Relaxed structures: AuCu2NiSn2

Films of AuCu2NiSn2 with (100) faces were cut to different thicknesses. Each has the bulk's composition, and bare surfaces. Indices refer to the conventional cell of the ordered crystal (C2/m). The in-plane lattice was held at the bulk's, and all atoms relaxed.

AuCu2NiSn2 (C2/m), relaxed in PBEsol:
{"group": "C2/m", "cell": {"a": 13.477, "b": 3.815, "c": 7.766, "beta": 105.78}, "sites": [["Au", "4i", 0.1327, 0, 0.0655], ["Cu", "2b", 0, 0.5, 0], ["Cu", "2d", 0, 0.5, 0.5], ["Cu", "4i", 0.0011, 0, 0.2624], ["Ni", "4i", 0.127, 0, 0.5599], ["Sn", "4i", 0.1581, 0.5, 0.8039], ["Sn", "4i", 0.1709, 0.5, 0.3558]]}

AuCu2NiSn2 (C2/m), relaxed in r2SCAN+rVV10:
{"group": "C2/m", "cell": {"a": 13.444, "b": 3.825, "c": 7.788, "beta": 105.85}, "sites": [["Au", "4i", 0.1333, 0, 0.0657], ["Cu", "2b", 0, 0.5, 0], ["Cu", "2d", 0, 0.5, 0.5], ["Cu", "4i", 0.0016, 0, 0.2633], ["Ni", "4i", 0.1277, 0, 0.5608], ["Sn", "4i", 0.157, 0.5, 0.8035], ["Sn", "4i", 0.1705, 0.5, 0.3563]]}

The (100) surface of AuCu2NiSn2 (C2/m), 6.5 Å film, relaxed in r2SCAN:
12
Lattice="3.8439 0 0 0 7.8356 0 0 0 17.4418" pbc="T T F"
Sn 0 0.282 6.633
Sn 0 3.85 6.633
Au 1.922 5.984 6.923
Ni 1.922 2.066 7.151
Cu 1.922 0.15 8.721
Cu 0 2.066 8.721
Cu 1.922 3.982 8.721
Cu 0 5.984 8.721
Ni 1.922 2.066 10.29
Au 1.922 5.984 10.519
Sn 0 0.282 10.809
Sn 0 3.85 10.809

The (100) surface of AuCu2NiSn2 (C2/m), 6.5 Å film, relaxed in PBEsol:
12
Lattice="3.8152 0 0 0 7.7659 0 0 0 17.4418" pbc="T T F"
Sn 0 0.279 6.619
Sn 0 3.817 6.618
Au 1.908 5.931 6.92
Ni 1.908 2.048 7.152
Cu 1.908 0.139 8.721
Cu 0 2.048 8.721
Cu 1.908 3.956 8.721
Cu 0 5.931 8.721
Ni 1.908 2.048 10.29
Au 1.908 5.931 10.522
Sn 0 0.279 10.824
Sn 0 3.817 10.823

The (100) surface of AuCu2NiSn2 (C2/m), 6.5 Å film, relaxed in r2SCAN+rVV10:
12
Lattice="3.8248 0 0 0 7.7887 0 0 0 17.4418" pbc="T T F"
Sn 0 0.279 6.628
Sn 0 3.828 6.628
Au 1.912 5.948 6.924
Ni 1.912 2.054 7.143
Cu 1.912 0.151 8.721
Cu 0 2.054 8.721
Cu 1.912 3.957 8.721
Cu 0 5.948 8.721
Ni 1.912 2.054 10.299
Au 1.912 5.948 10.518
Sn 0 0.279 10.814
Sn 0 3.828 10.814

The (100) surface of AuCu2NiSn2 (C2/m), 13.0 Å film, relaxed in r2SCAN:
24
Lattice="3.8439 0 0 0 7.8356 0 0 0 23.928" pbc="T T F"
Sn 0 0.293 6.546
Sn 0 3.787 6.552
Au 1.922 6.023 6.935
Ni 1.922 2.042 7.098
Cu 1.922 0.201 8.723
Cu 0 2.015 8.726
Cu 1.922 3.932 8.687
Cu 0 5.822 8.663
Ni 1.922 2.06 10.375
Au 1.922 6.026 10.433
Sn 0 3.848 10.749
Sn 0 0.306 10.933
Sn 1.922 1.974 12.995
Sn 1.922 6.268 13.179
Au 0 4.09 13.495
Ni 0 0.221 13.553
Cu 1.922 0.265 15.202
Cu 0 2.08 15.205
Cu 0 6.184 15.241
Cu 1.922 4.294 15.265
Ni 0 0.239 16.83
Au 0 4.094 16.993
Sn 1.922 1.988 17.382
Sn 1.922 6.329 17.376

The (100) surface of AuCu2NiSn2 (C2/m), 13.0 Å film, relaxed in PBEsol:
24
Lattice="3.8152 0 0 0 7.7659 0 0 0 23.928" pbc="T T F"
Sn 0 0.292 6.545
Sn 0 3.785 6.57
Au 1.908 5.941 6.914
Ni 1.908 2.041 7.108
Cu 1.908 0.183 8.711
Cu 0 2.006 8.73
Cu 1.908 3.922 8.698
Cu 0 5.921 8.663
Ni 1.908 2.043 10.36
Au 1.908 5.962 10.43
Sn 0 3.831 10.766
Sn 0 0.296 10.941
Sn 1.908 1.964 12.987
Sn 1.908 6.196 13.162
Au 0 4.064 13.498
Ni 0 0.217 13.568
Cu 1.908 0.254 15.198
Cu 0 2.077 15.217
Cu 0 6.104 15.23
Cu 1.908 4.105 15.265
Ni 0 0.219 16.82
Au 0 4.085 17.014
Sn 1.908 1.968 17.383
Sn 1.908 6.241 17.358

The (100) surface of AuCu2NiSn2 (C2/m), 13.0 Å film, relaxed in r2SCAN+rVV10:
24
Lattice="3.8248 0 0 0 7.7887 0 0 0 23.928" pbc="T T F"
Sn 0 0.291 6.557
Sn 0 3.783 6.578
Au 1.912 5.963 6.934
Ni 1.912 2.039 7.112
Cu 1.912 0.187 8.727
Cu 0 2.004 8.736
Cu 1.912 3.922 8.703
Cu 0 5.896 8.679
Ni 1.912 2.05 10.376
Au 1.912 5.982 10.449
Sn 0 3.836 10.749
Sn 0 0.302 10.938
Sn 1.912 1.965 12.99
Sn 1.912 6.22 13.179
Au 0 4.074 13.479
Ni 0 0.217 13.552
Cu 1.912 0.263 15.192
Cu 0 2.08 15.201
Cu 1.912 4.16 15.249
Cu 0 6.133 15.225
Ni 0 0.228 16.816
Au 0 4.092 16.994
Sn 1.912 1.976 17.371
Sn 1.912 6.273 17.35

The (100) surface of AuCu2NiSn2 (C2/m), 19.5 Å film, relaxed in r2SCAN:
36
Lattice="3.8439 0 0 0 7.8356 0 0 0 30.4141" pbc="T T F"
Sn 0 0.293 6.542
Sn 0 3.794 6.55
Au 1.922 6.011 6.917
Ni 1.922 2.046 7.096
Cu 1.922 0.192 8.713
Cu 0 2.019 8.722
Cu 1.922 3.941 8.685
Cu 0 5.869 8.656
Ni 1.922 2.059 10.366
Au 1.922 6.024 10.424
Sn 0 3.852 10.741
Sn 0 0.305 10.931
Sn 1.922 1.963 12.993
Sn 1.922 6.255 13.166
Au 0 4.106 13.471
Ni 0 0.211 13.553
Cu 1.922 0.214 15.207
Cu 0 2.075 15.187
Cu 1.922 4.132 15.207
Cu 0 6.189 15.227
Ni 0 0.218 16.861
Au 0 4.159 16.943
Sn 1.922 2.009 17.248
Sn 1.922 6.301 17.421
Sn 0 0.124 19.483
Sn 0 4.412 19.673
Au 1.922 2.24 19.99
Ni 1.922 6.205 20.049
Cu 1.922 0.237 21.701
Cu 1.922 4.323 21.729
Cu 0 6.246 21.692
Cu 0 2.395 21.758
Ni 1.922 6.219 23.318
Au 1.922 2.254 23.497
Sn 0 0.136 23.872
Sn 0 4.47 23.864

The (100) surface of AuCu2NiSn2 (C2/m), 19.5 Å film, relaxed in PBEsol:
36
Lattice="3.8152 0 0 0 7.7659 0 0 0 30.4141" pbc="T T F"
Sn 0 0.285 6.546
Sn 0 3.78 6.554
Au 1.908 5.936 6.909
Ni 1.908 2.036 7.104
Cu 1.908 0.179 8.707
Cu 0 2.007 8.725
Cu 1.908 3.919 8.692
Cu 0 5.905 8.656
Ni 1.908 2.04 10.353
Au 1.908 5.96 10.417
Sn 0 3.827 10.762
Sn 0 0.293 10.937
Sn 1.908 1.959 12.985
Sn 1.908 6.197 13.147
Au 0 4.071 13.481
Ni 0 0.214 13.56
Cu 1.908 0.213 15.207
Cu 0 2.063 15.193
Cu 1.908 4.095 15.207
Cu 0 6.128 15.221
Ni 0 0.211 16.854
Au 0 4.12 16.934
Sn 1.908 1.994 17.267
Sn 1.908 6.232 17.429
Sn 0 0.132 19.477
Sn 0 4.364 19.652
Au 1.908 2.231 19.997
Ni 1.908 6.15 20.061
Cu 1.908 0.246 21.707
Cu 1.908 4.272 21.722
Cu 0 6.184 21.689
Cu 0 2.286 21.758
Ni 1.908 6.155 23.31
Au 1.908 2.255 23.506
Sn 0 0.14 23.868
Sn 0 4.411 23.86

The (100) surface of AuCu2NiSn2 (C2/m), 19.5 Å film, relaxed in r2SCAN+rVV10:
36
Lattice="3.8248 0 0 0 7.7887 0 0 0 30.4141" pbc="T T F"
Sn 0 0.285 6.564
Sn 0 3.777 6.571
Au 1.912 5.962 6.938
Ni 1.912 2.034 7.115
Cu 1.912 0.185 8.732
Cu 0 2.006 8.741
Cu 1.912 3.919 8.707
Cu 0 5.874 8.679
Ni 1.912 2.046 10.38
Au 1.912 5.98 10.442
Sn 0 3.832 10.759
Sn 0 0.297 10.946
Sn 1.912 1.957 12.999
Sn 1.912 6.214 13.17
Au 0 4.083 13.475
Ni 0 0.21 13.558
Cu 1.912 0.213 15.207
Cu 0 2.066 15.187
Cu 1.912 4.107 15.207
Cu 0 6.149 15.227
Ni 0 0.216 16.856
Au 0 4.132 16.939
Sn 1.912 2.001 17.245
Sn 1.912 6.258 17.415
Sn 0 0.129 19.468
Sn 0 4.383 19.655
Au 1.912 2.235 19.972
Ni 1.912 6.169 20.034
Cu 1.912 0.241 21.682
Cu 0 2.341 21.735
Cu 1.912 4.296 21.707
Cu 0 6.209 21.673
Ni 1.912 6.181 23.299
Au 1.912 2.253 23.476
Sn 0 0.142 23.85
Sn 0 4.438 23.843
